Relaxed structures: BaAu2AlGa

Shear strain was applied to BaAu2AlGa between [010] and [001]. The strain is the decrease of the right angle between them, in hundredths of a radian. Indices refer to the conventional cell of the ordered crystal (Pmm2). On the tetragonal axes of the simpler crystal in which Al and Ga aren't told apart, [001] is of the type <001> and [010] is of the type <100>. Only the atoms relaxed in the strained cells.

BaAu2AlGa (Pmm2), relaxed in r2SCAN (VASP):
{"group": "Pmm2", "cell": {"a": 4.632, "b": 4.634, "c": 10.582}, "sites": [["Al", "1a", 0, 0, 0.5005], ["Al", "1b", 0, 0.5, 0.8801], ["Au", "1a", 0, 0, 0.9966], ["Au", "1b", 0, 0.5, 0.6272], ["Au", "1c", 0.5, 0, 0.3784], ["Au", "1d", 0.5, 0.5, 0.9968], ["Ba", "1b", 0, 0.5, 0.2504], ["Ba", "1c", 0.5, 0, 0.7476], ["Ga", "1c", 0.5, 0, 0.1219], ["Ga", "1d", 0.5, 0.5, 0.5005]]}

BaAu2AlGa (Pmm2), relaxed in PBEsol (VASP):
{"group": "Pmm2", "cell": {"a": 4.588, "b": 4.59, "c": 10.466}, "sites": [["Al", "1a", 0, 0, 0.5005], ["Al", "1b", 0, 0.5, 0.8781], ["Au", "1a", 0, 0, 0.9972], ["Au", "1b", 0, 0.5, 0.6277], ["Au", "1c", 0.5, 0, 0.3765], ["Au", "1d", 0.5, 0.5, 0.9974], ["Ba", "1b", 0, 0.5, 0.2507], ["Ba", "1c", 0.5, 0, 0.7476], ["Ga", "1c", 0.5, 0, 0.1237], ["Ga", "1d", 0.5, 0.5, 0.5005]]}

BaAu2AlGa (Pmm2), +1.2% shear strain between [010] and [001], relaxed in r2SCAN (VASP):
{"group": "Pm", "cell": {"a": 4.635, "b": 4.632, "c": 10.577, "beta": 90.69}, "sites": [["Al", "1a", 0.4952, 0, 0.1198], ["Al", "1a", 0.9996, 0, 0.4995], ["Au", "1a", 0.4979, 0, 0.3728], ["Au", "1a", 0.9934, 0, 0.0036], ["Au", "1b", 0.0024, 0.5, 0.6217], ["Au", "1b", 0.506, 0.5, 0.003], ["Ba", "1a", 0.5019, 0, 0.7496], ["Ba", "1b", 0.9988, 0.5, 0.2524], ["Ga", "1b", 0.0045, 0.5, 0.878], ["Ga", "1b", 0.5004, 0.5, 0.4996]]}

BaAu2AlGa (Pmm2), +1.2% shear strain between [010] and [001], relaxed in PBEsol (VASP):
{"group": "Pm", "cell": {"a": 4.59, "b": 4.588, "c": 10.467, "beta": 90.69}, "sites": [["Al", "1a", 0.4944, 0, 0.1218], ["Al", "1a", 0.9996, 0, 0.4994], ["Au", "1a", 0.4974, 0, 0.3722], ["Au", "1a", 0.9925, 0, 0.0029], ["Au", "1b", 0.0026, 0.5, 0.6236], ["Au", "1b", 0.5071, 0.5, 0.0024], ["Ba", "1a", 0.5021, 0, 0.7493], ["Ba", "1b", 0.9984, 0.5, 0.2525], ["Ga", "1b", 0.0055, 0.5, 0.8764], ["Ga", "1b", 0.5004, 0.5, 0.4995]]}

BaAu2AlGa (Pmm2), +2.4% shear strain between [010] and [001], relaxed in r2SCAN (VASP):
{"group": "Pm", "cell": {"a": 4.635, "b": 4.632, "c": 10.578, "beta": 91.38}, "sites": [["Al", "1a", 0.4911, 0, 0.1197], ["Al", "1a", 0.9993, 0, 0.4993], ["Au", "1a", 0.496, 0, 0.3727], ["Au", "1a", 0.9874, 0, 0.004], ["Au", "1b", 0.0046, 0.5, 0.6218], ["Au", "1b", 0.5112, 0.5, 0.0026], ["Ba", "1a", 0.5037, 0, 0.7494], ["Ba", "1b", 0.9977, 0.5, 0.2524], ["Ga", "1b", 0.0083, 0.5, 0.8782], ["Ga", "1b", 0.5007, 0.5, 0.4998]]}

BaAu2AlGa (Pmm2), +2.4% shear strain between [010] and [001], relaxed in PBEsol (VASP):
{"group": "Pm", "cell": {"a": 4.59, "b": 4.588, "c": 10.467, "beta": 91.38}, "sites": [["Al", "1a", 0.4899, 0, 0.1216], ["Al", "1a", 0.9994, 0, 0.4993], ["Au", "1a", 0.4953, 0, 0.3721], ["Au", "1a", 0.9861, 0, 0.0031], ["Au", "1b", 0.0048, 0.5, 0.6237], ["Au", "1b", 0.513, 0.5, 0.0022], ["Ba", "1a", 0.5041, 0, 0.7492], ["Ba", "1b", 0.997, 0.5, 0.2525], ["Ga", "1b", 0.0099, 0.5, 0.8765], ["Ga", "1b", 0.5005, 0.5, 0.4997]]}

BaAu2AlGa (Pmm2), +3.6% shear strain between [010] and [001], relaxed in r2SCAN (VASP):
{"group": "Pm", "cell": {"a": 4.635, "b": 4.632, "c": 10.579, "beta": 92.06}, "sites": [["Al", "1a", 0.4872, 0, 0.1194], ["Al", "1a", 0.9991, 0, 0.4992], ["Au", "1a", 0.4941, 0, 0.3725], ["Au", "1a", 0.9818, 0, 0.0044], ["Au", "1b", 0.0067, 0.5, 0.6219], ["Au", "1b", 0.5162, 0.5, 0.0022], ["Ba", "1a", 0.5057, 0, 0.7493], ["Ba", "1b", 0.9964, 0.5, 0.2526], ["Ga", "1b", 0.012, 0.5, 0.8783], ["Ga", "1b", 0.5009, 0.5, 0.5002]]}

BaAu2AlGa (Pmm2), +3.6% shear strain between [010] and [001], relaxed in PBEsol (VASP):
{"group": "Pm", "cell": {"a": 4.59, "b": 4.588, "c": 10.468, "beta": 92.06}, "sites": [["Al", "1a", 0.4865, 0, 0.1214], ["Al", "1a", 0.9994, 0, 0.4992], ["Au", "1a", 0.4935, 0, 0.372], ["Au", "1a", 0.9809, 0, 0.0034], ["Au", "1b", 0.0068, 0.5, 0.6238], ["Au", "1b", 0.5176, 0.5, 0.0019], ["Ba", "1a", 0.506, 0, 0.749], ["Ba", "1b", 0.9958, 0.5, 0.2527], ["Ga", "1b", 0.013, 0.5, 0.8767], ["Ga", "1b", 0.5004, 0.5, 0.4999]]}
